Relaxed structures: BaWO4

The amount of Cu in BaWO4 was varied, by putting it in place of one W atom in cells of 48 and 24 atoms. In each cell the atoms and the lattice relaxed.

Cu substituting for W in BaWO4 (I41/a), 12.5% Cu, spin-polarized, relaxed in r2SCAN:
{"group": "I-4", "cell": {"a": 7.962, "c": 25.548}, "sites": [["Ba", "4e", 0, 0, 0.2523], ["Ba", "4f", 0, 0.5, 0.5001], ["Ba", "8g", 0.247, 0.7523, 0.8752], ["Cu", "2c", 0, 0.5, 0.25], ["O", "8g", 0.053, 0.8224, 0.9609], ["O", "8g", 0.0545, 0.8226, 0.4609], ["O", "8g", 0.058, 0.3239, 0.7108], ["O", "8g", 0.0582, 0.316, 0.2133], ["O", "8g", 0.0676, 0.193, 0.3386], ["O", "8g", 0.0716, 0.6929, 0.5859], ["O", "8g", 0.0723, 0.6961, 0.0849], ["O", "8g", 0.0802, 0.1933, 0.8348], ["W", "2a", 0, 0, 0], ["W", "2b", 0, 0, 0.5], ["W", "2d", 0, 0.5, 0.75], ["W", "8g", 0.2475, 0.2495, 0.3758]]}

Cu substituting for W in BaWO4 (I41/a), 12.5% Cu, spin-polarized, relaxed in PBEsol:
{"group": "I-4", "cell": {"a": 7.901, "c": 25.254}, "sites": [["Ba", "4e", 0, 0, 0.251], ["Ba", "4f", 0, 0.5, 0.5001], ["Ba", "8g", 0.2479, 0.2502, 0.1251], ["Cu", "2c", 0, 0.5, 0.25], ["O", "8g", 0.0492, 0.317, 0.2111], ["O", "8g", 0.0523, 0.8201, 0.4604], ["O", "8g", 0.0524, 0.8202, 0.9603], ["O", "8g", 0.0566, 0.3212, 0.7105], ["O", "8g", 0.068, 0.1925, 0.3373], ["O", "8g", 0.0691, 0.695, 0.5852], ["O", "8g", 0.0704, 0.6972, 0.0851], ["O", "8g", 0.0741, 0.1971, 0.8347], ["W", "2a", 0, 0, 0], ["W", "2b", 0, 0, 0.5], ["W", "2d", 0, 0.5, 0.75], ["W", "8g", 0.2488, 0.7511, 0.6245]]}

Cu substituting for W in BaWO4 (I41/a), 12.5% Cu, spin-polarized, relaxed in HSE06:
{"group": "I-4", "cell": {"a": 8.012, "c": 25.615}, "sites": [["Ba", "4e", 0, 0, 0.254], ["Ba", "4f", 0, 0.5, 0], ["Ba", "8g", 0.2438, 0.7506, 0.8754], ["Cu", "2c", 0, 0.5, 0.25], ["O", "8g", 0.0525, 0.8239, 0.9612], ["O", "8g", 0.0549, 0.8244, 0.4613], ["O", "8g", 0.0569, 0.3258, 0.711], ["O", "8g", 0.067, 0.195, 0.3402], ["O", "8g", 0.0715, 0.6957, 0.0849], ["O", "8g", 0.0744, 0.6915, 0.5859], ["O", "8g", 0.0773, 0.3059, 0.2182], ["O", "8g", 0.0864, 0.1907, 0.8351], ["W", "2a", 0, 0, 0], ["W", "2b", 0, 0, 0.5], ["W", "2d", 0, 0.5, 0.75], ["W", "8g", 0.2463, 0.2507, 0.3766]]}

Cu substituting for W in BaWO4 (I41/a), 25% Cu, spin-polarized, relaxed in PBEsol (doubtful):
24
Lattice="2.7578 2.7955 -6.2862 -2.7578 -2.7955 -6.2862 -5.5365 5.6119 0" pbc="T T T"
W -2.777 2.794 -12.536
O -1.592 0.857 -10.438
O -4.079 4.911 -10.425
Ba -0.005 2.801 -9.378
W -2.774 5.607 -9.422
O -2.122 -1.319 -8.559
O -3.404 1.329 -8.559
O -2.081 4.307 -8.415
O -3.466 6.907 -8.415
O -4.881 4.314 -7.281
O -0.689 1.334 -7.218
Ba -2.772 -2.774 -6.286
Ba -2.754 2.784 -6.286
W 0.009 0.012 -6.25
O -1.379 4.915 -5.314
O -4.168 6.298 -5.314
O -1.289 -0.709 -5.247
O -4.237 0.72 -5.247
O -1.176 1.949 -4.151
O -4.226 3.507 -4.139
Cu -0.005 2.801 -3.193
Ba -2.774 5.607 -3.156
O -3.424 4.104 -0.994
O -2.079 1.472 -0.932
